Relaxed structures: BiIO4

In BiIO4, one O atom in 16 (site 2 of 4) was replaced by H, P or Se. All runs used one cell of 24 atoms, in which the atoms and the lattice relaxed.

BiIO4 (Pca21), relaxed in r2SCAN+D3(BJ):
{"group": "Pca2_1", "cell": {"a": 5.632, "b": 11.048, "c": 5.712}, "sites": [["Bi", "4a", 0.0174, 0.1098, 0.9964], ["I", "4a", 0.0023, 0.3675, 0.4726], ["O", "4a", 0.1196, 0.2194, 0.3797], ["O", "4a", 0.1531, 0.7025, 0.2201], ["O", "4a", 0.239, 0.0013, 0.7312], ["O", "4a", 0.2439, 0.4317, 0.129]]}

BiIO4 (Pca21), relaxed in rVV10:
{"group": "Pca2_1", "cell": {"a": 5.705, "b": 11.165, "c": 5.785}, "sites": [["Bi", "4a", 0.0135, 0.1107, 0.9941], ["I", "4a", 0.0001, 0.369, 0.4716], ["O", "4a", 0.122, 0.2204, 0.3777], ["O", "4a", 0.1559, 0.7036, 0.2215], ["O", "4a", 0.2421, 0.999, 0.7333], ["O", "4a", 0.2468, 0.4377, 0.1309]]}

BiIO4 (Pca21), relaxed in r2SCAN+rVV10:
{"group": "Pca2_1", "cell": {"a": 5.62, "b": 11.017, "c": 5.702}, "sites": [["Bi", "4a", 0.016, 0.1102, 0.9949], ["I", "4a", 0.002, 0.368, 0.4722], ["O", "4a", 0.118, 0.219, 0.3805], ["O", "4a", 0.1533, 0.7018, 0.2215], ["O", "4a", 0.2397, 0.001, 0.7308], ["O", "4a", 0.2422, 0.4316, 0.1291]]}

H substituting for O (site 2 of 4) in BiIO4 (Pca21), 1 in 16, relaxed in r2SCAN+D3(BJ):
24
Lattice="-5.6215 0.0392 -0.0316 -0.0322 -0.0039 -5.6986 0.0773 -10.9746 -0.0078" pbc="T T T"
Bi -0.059 -9.764 -5.69
Bi -2.989 -1.223 -5.699
I -2.755 -6.92 -5.538
I -5.582 -4.083 -5.523
O -5.102 -2.303 -5.179
O -2.105 -8.572 -5.033
O -4.713 -7.644 -4.151
O -1.975 -3.289 -4.205
O -4.183 -0.001 -4.17
O -1.342 0.006 -4.12
O -1.412 -6.255 -3.551
O -4.342 -4.549 -3.537
Bi -5.543 -1.183 -2.886
Bi -2.634 -9.758 -2.82
I -5.565 -6.876 -2.72
I -2.736 -3.99 -2.67
O -0.58 -8.566 -2.157
O -3.415 -2.332 -2.182
H -1.069 -3.425 -1.532
O -1.396 -10.96 -1.309
O -3.607 -7.667 -1.255
O -4.292 0.009 -1.341
O -1.273 -6.23 -0.736
O -4.002 -4.69 -0.655

H substituting for O (site 2 of 4) in BiIO4 (Pca21), 1 in 16, relaxed in rVV10:
24
Lattice="-5.6998 0.0336 -0.0342 -0.0348 -0.0077 -5.7776 0.0668 -11.0917 -0.0152" pbc="T T T"
Bi -0.054 -9.856 -5.762
Bi -3.006 -1.239 -5.741
I -2.818 -6.979 -5.618
I -5.674 -4.146 -5.605
O -5.153 -2.341 -5.223
O -2.137 -8.662 -5.102
O -2.033 -3.334 -4.309
O -4.188 -11.062 -4.245
O -4.787 -7.737 -4.229
O -1.384 -0.024 -4.189
O -1.455 -6.274 -3.602
O -4.42 -4.69 -3.584
Bi -5.627 -1.201 -2.904
Bi -2.693 -9.847 -2.848
I -5.647 -6.934 -2.761
I -2.772 -4.063 -2.717
O -0.608 -8.652 -2.179
O -3.471 -2.38 -2.198
H -1.06 -3.474 -1.628
O -4.262 -11.059 -1.379
O -3.672 -7.757 -1.296
O -1.467 -0.014 -1.325
O -1.31 -6.221 -0.752
O -4.074 -4.822 -0.675

H substituting for O (site 2 of 4) in BiIO4 (Pca21), 1 in 16, relaxed in r2SCAN+rVV10:
24
Lattice="-5.6146 0.0369 -0.0341 -0.0347 -0.0042 -5.6882 0.0729 -10.9428 -0.0083" pbc="T T T"
Bi -0.06 -9.732 -5.67
Bi -2.979 -1.224 -5.677
I -2.76 -6.896 -5.528
I -5.581 -4.075 -5.515
O -5.109 -2.291 -5.179
O -2.12 -8.555 -5.031
O -4.713 -7.616 -4.157
O -1.98 -3.292 -4.214
O -4.183 0.002 -4.158
O -1.347 -0.001 -4.11
O -1.425 -6.241 -3.546
O -4.351 -4.533 -3.535
Bi -5.541 -1.184 -2.869
Bi -2.643 -9.727 -2.807
I -5.563 -6.854 -2.717
I -2.735 -3.984 -2.668
O -0.573 -8.549 -2.16
O -3.4 -2.318 -2.188
H -1.056 -3.428 -1.525
O -1.394 -10.932 -1.303
O -3.609 -7.638 -1.263
O -4.284 0.011 -1.336
O -1.267 -6.217 -0.738
O -3.991 -4.672 -0.659

P substituting for O (site 2 of 4) in BiIO4 (Pca21), 1 in 16, spin-polarized, relaxed in r2SCAN+D3(BJ):
24
Lattice="-5.7183 0.07 -0.1 -0.1018 0.1553 -5.8114 0.1367 -11.2508 0.2985" pbc="T T T"
I -2.836 -6.99 -5.486
I -5.467 -4.238 -5.182
O -2.166 -8.638 -4.962
O -4.912 -2.484 -4.924
O -4.226 -10.938 -4.182
O -1.335 -11.046 -4.133
O -4.865 -7.75 -4.107
O -1.937 -3.292 -4.039
O -4.632 -4.817 -3.596
O -1.452 -6.371 -3.361
Bi -5.699 -0.896 -3.231
Bi -2.695 -9.824 -2.78
I 0.021 -7.065 -2.553
I -2.695 -3.934 -2.491
O -3.732 -2.42 -2.167
O -0.617 -8.728 -2.04
O -4.308 -11.117 -1.292
O -1.496 -11.045 -1.225
P -0.859 -2.996 -1.153
O -3.646 -7.887 -1.073
O -1.283 -6.454 -0.531
O -4.006 -4.958 -0.464
Bi -3.019 -1.046 -0.279
Bi -0.034 -9.918 0.149

P substituting for O (site 2 of 4) in BiIO4 (Pca21), 1 in 16, spin-polarized, relaxed in rVV10:
24
Lattice="-5.7725 0.0591 -0.1113 -0.1126 0.165 -5.8792 0.1148 -11.4085 0.3171" pbc="T T T"
I -2.903 -7.071 -5.545
I -5.569 -4.317 -5.251
O -2.215 -8.754 -5.01
O -4.958 -2.529 -4.989
O -4.304 -11.056 -4.256
O -1.394 -11.224 -4.195
O -4.942 -7.864 -4.182
O -1.94 -3.336 -4.085
O -4.705 -4.942 -3.616
O -1.534 -6.421 -3.379
Bi -5.773 -0.916 -3.27
Bi -2.762 -9.945 -2.775
I -0.01 -7.138 -2.574
I -2.741 -4.026 -2.513
O -3.792 -2.478 -2.163
O -0.654 -8.843 -2.048
O -4.336 -11.248 -1.313
O -1.503 -11.224 -1.249
P -0.834 -3.058 -1.178
O -3.707 -8.003 -1.116
O -1.298 -6.493 -0.515
O -4.058 -5.095 -0.483
Bi -3.026 -1.058 -0.252
Bi -0.023 -10.037 0.183

P substituting for O (site 2 of 4) in BiIO4 (Pca21), 1 in 16, spin-polarized, relaxed in r2SCAN+rVV10:
24
Lattice="-5.7056 0.0715 -0.1024 -0.1041 0.1595 -5.804 0.1396 -11.2177 0.3071" pbc="T T T"
I -2.834 -6.957 -5.469
I -5.464 -4.224 -5.178
O -2.169 -8.609 -4.953
O -4.9 -2.472 -4.915
O -4.221 -10.893 -4.17
O -1.337 -11.011 -4.121
O -4.848 -7.719 -4.102
O -1.927 -3.289 -4.039
O -4.619 -4.802 -3.587
O -1.452 -6.348 -3.353
Bi -5.698 -0.888 -3.226
Bi -2.697 -9.784 -2.761
I 0.025 -7.035 -2.54
I -2.689 -3.932 -2.489
O -3.72 -2.413 -2.168
O -0.607 -8.704 -2.035
O -4.294 -11.077 -1.284
O -1.49 -11.012 -1.218
P -0.847 -2.989 -1.151
O -3.644 -7.858 -1.067
O -1.274 -6.433 -0.529
O -3.992 -4.947 -0.465
Bi -3.009 -1.044 -0.271
Bi -0.025 -9.881 0.162

Se substituting for O (site 2 of 4) in BiIO4 (Pca21), 1 in 16, relaxed in r2SCAN+D3(BJ):
24
Lattice="-5.7966 0.0305 -0.0784 -0.0792 0.165 -5.846 0.0608 -11.25 0.3219" pbc="T T T"
I -2.899 -6.983 -5.477
I -5.573 -4.263 -5.14
O -2.226 -8.624 -4.927
O -5.037 -2.51 -4.93
O -4.254 -10.946 -4.158
O -2.191 -3.461 -4.187
O -1.366 -11.019 -4.123
O -4.948 -7.762 -4.036
O -4.681 -4.836 -3.567
O -1.469 -6.358 -3.332
Bi -5.67 -0.891 -3.224
Bi -2.74 -9.825 -2.8
I -2.854 -3.965 -2.583
I -0.014 -7.07 -2.512
O -3.747 -2.38 -2.228
O -0.656 -8.736 -2.014
Se -0.884 -3.087 -1.29
O -4.421 -11.115 -1.213
O -1.578 -11.04 -1.154
O -3.72 -7.892 -1.031
O -1.357 -6.472 -0.471
O -4.196 -5.015 -0.427
Bi -3.042 -1.034 -0.268
Bi -0.114 -9.916 0.166

Se substituting for O (site 2 of 4) in BiIO4 (Pca21), 1 in 16, relaxed in rVV10:
24
Lattice="-5.8318 0.055 -0.1022 -0.1034 0.1959 -5.9085 0.1082 -11.4279 0.3793" pbc="T T T"
I -2.912 -7.059 -5.519
I -5.585 -4.317 -5.186
O -2.233 -8.734 -4.96
O -4.986 -2.538 -4.964
O -1.413 -11.213 -4.16
O -4.356 -11.015 -4.219
O -2.088 -3.469 -4.189
O -4.994 -7.85 -4.125
O -4.694 -4.944 -3.574
O -1.514 -6.398 -3.329
Bi -5.794 -0.861 -3.287
Bi -2.792 -9.95 -2.724
I -2.82 -4 -2.565
I -0.016 -7.158 -2.518
O -3.756 -2.388 -2.236
O -0.665 -8.858 -2.005
O -4.39 -11.218 -1.26
O -1.533 -11.232 -1.179
Se -0.854 -3.075 -1.192
O -3.721 -8.018 -1.063
O -1.307 -6.523 -0.443
O -4.153 -5.131 -0.442
Bi -3.061 -1.032 -0.258
Bi -0.042 -10.056 0.259

Se substituting for O (site 2 of 4) in BiIO4 (Pca21), 1 in 16, relaxed in r2SCAN+rVV10:
24
Lattice="-5.7762 0.0346 -0.083 -0.0838 0.1739 -5.8316 0.0687 -11.2163 0.3392" pbc="T T T"
I -2.891 -6.947 -5.452
I -5.557 -4.246 -5.127
O -2.223 -8.59 -4.91
O -5.008 -2.497 -4.906
O -2.163 -3.445 -4.172
O -1.376 -10.985 -4.104
O -4.26 -10.887 -4.143
O -4.927 -7.728 -4.028
O -4.656 -4.822 -3.552
O -1.467 -6.328 -3.32
Bi -5.675 -0.874 -3.217
Bi -2.746 -9.783 -2.751
I -2.838 -3.956 -2.57
I -0.011 -7.04 -2.492
O -3.726 -2.367 -2.222
O -0.649 -8.709 -2.004
Se -0.866 -3.074 -1.272
O -4.387 -11.063 -1.207
O -1.563 -11.008 -1.145
O -3.71 -7.867 -1.023
O -1.344 -6.447 -0.47
O -4.168 -5.004 -0.427
Bi -3.027 -1.029 -0.257
Bi -0.096 -9.877 0.2
